Relaxed structures: LiNbO3

In LiNbO3, a fraction x of the Li atoms was replaced by K. Every composition used one cell of 10 atoms with 2 of these sites, and the atoms and the lattice relaxed.

LiNbO3 (R3c), relaxed in PBEsol (VASP):
{"group": "R3c", "cell": {"a": 5.133, "c": 13.814}, "sites": [["Li", "6a", 0, 0, 0.0005], ["Nb", "6a", 0, 0, 0.2831], ["O", "18b", 0.0108, 0.3803, 0.0519]]}

LiNbO3 (R3c), relaxed in mBEEF (VASP):
{"group": "R3c", "cell": {"a": 5.115, "c": 13.95}, "sites": [["Li", "6a", 0, 0, 0.0013], ["Nb", "6a", 0, 0, 0.2196], ["O", "18b", 0.042, 0.3419, 0.2799]]}

LiNbO3 (R3c), relaxed in vdW-DF-cx (SIESTA):
{"group": "R3c", "cell": {"a": 5.175, "c": 13.832}, "sites": [["Li", "6a", 0, 0, 0.0024], ["Nb", "6a", 0, 0, 0.2827], ["O", "18b", 0.0109, 0.3807, 0.0514]]}

KLiNb2O6 (R3), unstable to distortion according to a learned potential, relaxed in PBEsol (VASP):
{"group": "R3", "cell": {"a": 5.548, "c": 13.957}, "sites": [["K", "3a", 0, 0, 0.0364], ["Li", "3a", 0, 0, 0.4829], ["Nb", "3a", 0, 0, 0.2802], ["Nb", "3a", 0, 0, 0.7844], ["O", "9b", 0.0009, 0.5503, 0.5467], ["O", "9b", 0.0099, 0.4836, 0.0515]]}

KLiNb2O6 (R3), unstable to distortion according to a learned potential, relaxed in vdW-DF-cx (SIESTA):
{"group": "R3", "cell": {"a": 5.531, "c": 13.953}, "sites": [["K", "3a", 0, 0, 0.964], ["Li", "3a", 0, 0, 0.5042], ["Nb", "3a", 0, 0, 0.2162], ["Nb", "3a", 0, 0, 0.7201], ["O", "9b", 0.0911, 0.7577, 0.788], ["O", "9b", 0.1404, 0.3421, 0.2843]]}

KNbO3 (R3m), relaxed in PBEsol (VASP):
{"group": "R3m", "cell": {"a": 5.657, "c": 6.946}, "sites": [["K", "3a", 0, 0, 0.0692], ["Nb", "3a", 0, 0, 0.5586], ["O", "9b", 0.001, 0.5005, 0.0836]]}

KNbO3 (R3m), relaxed in mBEEF (VASP):
{"group": "R3m", "cell": {"a": 5.724, "c": 7.076}, "sites": [["K", "3a", 0, 0, 0.0656], ["Nb", "3a", 0, 0, 0.5487], ["O", "9b", 0.0068, 0.5034, 0.0881]]}
